Relaxed structures: RuCoNiAl6

Films of RuCoNiAl6 with (11-20) faces were cut to different thicknesses. Each has the bulk's composition, and bare surfaces. The in-plane lattice was held at the bulk's, and all atoms relaxed.

The (11-20) surface of RuCoNiAl6 (P3m1), 4.0 Å film, relaxed in PBEsol (VASP):
18
Lattice="6.965 0 0 0 9.8567 0 0 0 15.014" pbc="T T F"
Ru 5.818 6.579 6.392
Al 3.396 2.423 6.53
Al 5.936 4.05 6.481
Al 5.72 9.098 6.474
Ni 3.432 0.021 6.636
Al 1.166 0.883 6.567
Co 1.185 3.25 6.76
Al 1.152 5.617 6.758
Al 3.537 7.505 6.77
Al 0.055 7.505 8.244
Co 4.667 3.25 8.254
Al 4.635 5.617 8.256
Ni 6.915 0.021 8.378
Al 4.648 0.883 8.447
Al 6.879 2.423 8.484
Al 2.453 4.05 8.533
Al 2.237 9.098 8.54
Ru 2.336 6.579 8.622

The (11-20) surface of RuCoNiAl6 (P3m1), 6.0 Å film, relaxed in PBEsol (VASP):
27
Lattice="6.965 0 0 0 9.8567 0 0 0 17.028" pbc="T T F"
Ru 5.835 6.591 6.378
Co 1.134 3.223 6.513
Ni 3.483 0.043 6.559
Al 1.2 0.858 6.597
Al 1.128 5.617 6.596
Al 3.563 7.479 6.622
Al 5.765 9.057 6.619
Al 3.395 2.459 6.65
Al 5.855 4.107 6.672
Ni 0.006 0.023 8.514
Al 4.648 0.852 8.514
Al 0.031 2.495 8.514
Co 4.624 3.27 8.514
Al 2.256 4.01 8.514
Al 4.745 5.784 8.514
Ru 2.324 6.561 8.514
Al 6.872 7.337 8.514
Al 2.321 9.081 8.514
Al 1.2 0.858 10.431
Al 3.395 2.459 10.378
Al 5.855 4.107 10.356
Al 1.128 5.617 10.432
Al 3.563 7.479 10.406
Al 5.765 9.057 10.409
Ni 3.483 0.043 10.469
Co 1.134 3.223 10.515
Ru 5.835 6.591 10.65

The (11-20) surface of RuCoNiAl6 (P3m1), 8.1 Å film, relaxed in PBEsol (VASP):
36
Lattice="6.965 0 0 0 9.8567 0 0 0 19.0421" pbc="T T F"
Ru 5.814 6.57 6.406
Al 1.115 5.631 6.5
Al 3.556 7.505 6.523
Ni 3.482 0.044 6.606
Al 1.206 0.889 6.632
Al 3.392 2.448 6.633
Co 1.149 3.252 6.583
Al 5.867 4.072 6.611
Al 5.763 9.038 6.617
Co 4.622 3.275 8.445
Ru 2.342 6.553 8.39
Ni 0 0.024 8.483
Al 4.728 5.756 8.492
Al 6.924 7.347 8.491
Al 4.641 0.858 8.558
Al 0.004 2.506 8.555
Al 2.268 4.028 8.563
Al 2.329 9.057 8.562
Al 1.159 0.858 10.484
Al 3.486 2.506 10.487
Al 5.75 4.028 10.479
Al 5.811 9.057 10.48
Ni 3.483 0.024 10.559
Co 1.139 3.275 10.597
Al 1.245 5.756 10.55
Al 3.441 7.347 10.551
Ru 5.825 6.553 10.652
Ni 0 0.044 12.436
Al 4.689 0.889 12.41
Al 6.874 2.448 12.409
Al 2.385 4.072 12.431
Al 2.281 9.038 12.425
Co 4.631 3.252 12.459
Al 4.597 5.631 12.542
Al 0.074 7.505 12.519
Ru 2.331 6.57 12.636
